Relaxed structures: MgCdZnO3

One point defect at a time was put into MgCdZnO3: Cd vacancy (site 1 of 2); Cd vacancy (site 2 of 2); Cd interstitial. The perfect cell has 36 atoms. Its lattice was held, and the atoms relaxed.

MgCdZnO3 (Cm), relaxed in PBE (VASP):
{"group": "Cm", "cell": {"a": 12.269, "b": 3.392, "c": 8.154, "beta": 103.82}, "sites": [["Cd", "2a", 0.0512, 0.5, 0.1122], ["Cd", "2a", 0.2834, 0, 0.0614], ["Mg", "2a", 0.2216, 0, 0.4584], ["Mg", "2a", 0.3885, 0.5, 0.7652], ["O", "2a", 0.0174, 0, 0.6501], ["O", "2a", 0.0735, 0, 0.2914], ["O", "2a", 0.176, 0.5, 0.9578], ["O", "2a", 0.2402, 0.5, 0.5932], ["O", "2a", 0.3508, 0, 0.3408], ["O", "2a", 0.4033, 0, 0.8953], ["Zn", "2a", 0.1104, 0.5, 0.7102], ["Zn", "2a", 0.4443, 0.5, 0.4033]]}

A neutral Cd vacancy (site 1 of 2) in MgCdZnO3 (Cm), 36-atom cell, spin-polarized, relaxed in PBE (VASP):
35
Lattice="-6.1343 5.0886 -0.027 6.1343 5.0886 0.027 1.9831 0 -7.9087" pbc="T T T"
Cd -0.794 5.129 -7.428
Cd 5.34 6.744 -7.401
Cd 2.498 1.749 -7.036
Cd 2.498 5.036 -7.036
Cd 2.189 8.481 -7.022
O -3.834 5.115 -5.659
O 2.313 3.392 -5.585
O 2.301 6.759 -5.632
O -0.531 1.699 -5.214
O -0.531 5.085 -5.214
O -0.444 8.481 -4.998
Zn 0.496 3.392 -4.744
Zn 6.629 5.089 -4.708
Zn 0.495 6.784 -4.735
Mg 3.822 3.392 -4.266
Mg -2.366 5.074 -4.31
Mg 3.769 6.8 -4.283
O -2.4 6.766 -3.25
O -2.424 3.392 -3.209
O 3.734 5.108 -3.223
O 0.885 3.392 -2.784
O -5.215 5.122 -2.783
O 0.919 6.752 -2.756
Zn 1.937 1.728 -2.298
Zn 1.937 5.057 -2.298
Zn 1.88 8.481 -2.227
Mg -0.919 3.392 -1.86
Mg -0.943 6.756 -1.867
Mg 5.191 5.118 -1.84
O -0.887 8.481 -0.954
O -0.964 1.714 -0.802
O -0.964 5.071 -0.802
O 2.29 5.077 -0.387
O -3.844 6.796 -0.414
O -3.941 3.392 -0.28

A neutral Cd vacancy (site 2 of 2) in MgCdZnO3 (Cm), 36-atom cell, spin-polarized, relaxed in PBE (VASP):
35
Lattice="-6.1343 5.0886 -0.027 6.1343 5.0886 0.027 1.9831 0 -7.9087" pbc="T T T"
Cd 5.229 3.436 -7.41
Cd -0.579 5.089 -7.395
Cd 5.229 6.741 -7.41
Cd 2.396 1.748 -7.032
Cd 2.396 8.429 -7.032
O -3.824 5.089 -5.652
O 2.297 3.306 -5.542
O 2.297 6.871 -5.542
O -0.523 1.692 -5.234
O -0.521 5.089 -5.186
O -0.523 8.485 -5.234
Zn 0.524 3.394 -4.75
Zn 6.648 5.089 -4.713
Zn 0.524 6.783 -4.75
Mg 3.8 3.404 -4.274
Mg -2.346 5.089 -4.29
Mg 3.8 6.774 -4.274
O -2.379 3.386 -3.227
O 3.746 5.089 -3.195
O -2.379 6.791 -3.227
O 0.911 3.363 -2.772
O -5.234 5.089 -2.795
O 0.911 6.814 -2.772
Zn 1.952 1.682 -2.268
Zn 1.892 5.089 -2.317
Zn 1.952 8.495 -2.268
Mg -0.89 3.36 -1.861
Mg -0.89 6.817 -1.861
Mg 5.221 5.089 -1.822
O -0.994 5.089 -0.946
O -1.02 1.68 -0.799
O -1.02 8.497 -0.799
O 2.17 5.089 -0.391
O -3.85 3.461 -0.328
O -3.85 6.717 -0.328

A neutral Cd interstitial in MgCdZnO3 (Cm), 36-atom cell, relaxed in PBE (VASP):
37
Lattice="-6.1343 5.0886 -0.027 6.1343 5.0886 0.027 1.9831 0 -7.9087" pbc="T T T"
Cd 5.378 6.823 -7.352
Cd 5.202 3.589 -7.259
Cd -0.943 4.995 -7.284
Cd 2.429 1.742 -7.075
Cd 2.289 4.995 -6.883
Cd 2.296 8.667 -6.889
O 2.364 6.831 -5.716
O -3.855 5.238 -5.554
O 2.276 3.334 -5.526
O -0.623 1.742 -5.153
O -0.494 5.18 -5.148
O -0.496 8.48 -5.146
Zn 0.576 6.832 -4.777
Zn 0.414 3.402 -4.734
Zn 6.55 5.168 -4.709
Mg 3.826 3.365 -4.285
Mg -2.307 5.208 -4.312
Mg 3.654 6.831 -4.187
O -2.265 3.534 -3.279
O 3.869 5.04 -3.251
O -2.617 6.831 -3.251
O 1.566 6.831 -3.066
O 0.827 3.488 -2.767
O -5.306 5.085 -2.793
Zn 1.619 1.743 -2.386
Zn 2.12 4.919 -2.408
Zn 2.119 8.74 -2.407
Mg -0.928 3.495 -1.834
Mg 5.211 5.078 -1.808
Mg -2.059 6.832 -1.434
Cd 0.599 6.829 -1.124
O -0.966 1.743 -0.876
O -1.105 5.206 -0.805
O -1.095 8.453 -0.81
O 2.125 5.202 -0.395
O -3.777 6.836 -0.446
O 2.142 8.453 -0.394
